Relaxed structures: LiScTe2

In LiScTe2, every Li atom was replaced by Rb or Cs. Each began in the structure of LiScTe2, and the atoms and the lattice relaxed within its symmetry.

LiScTe2 (R-3m), relaxed in r2SCAN (VASP):
{"group": "R-3m", "cell": {"a": 4.165, "c": 20.907}, "sites": [["Li", "3a", 0, 0, 0], ["Sc", "3b", 0, 0, 0.5], ["Te", "6c", 0, 0, 0.2476]]}

LiScTe2 (R-3m), relaxed in LDA (GPAW):
{"group": "R-3m", "cell": {"a": 4.049, "c": 20.302}, "sites": [["Li", "3a", 0, 0, 0], ["Sc", "3b", 0, 0, 0.5], ["Te", "6c", 0, 0, 0.2489]]}

RbScTe2 (R-3m), relaxed in LDA (GPAW):
{"group": "R-3m", "cell": {"a": 4.2, "c": 24.64}, "sites": [["Rb", "3a", 0, 0, 0], ["Sc", "3b", 0, 0, 0.5], ["Te", "6c", 0, 0, 0.231]]}

CsScTe2 (R-3m), relaxed in LDA (GPAW):
{"group": "R-3m", "cell": {"a": 4.218, "c": 25.75}, "sites": [["Cs", "3a", 0, 0, 0], ["Sc", "3b", 0, 0, 0.5], ["Te", "6c", 0, 0, 0.2279]]}
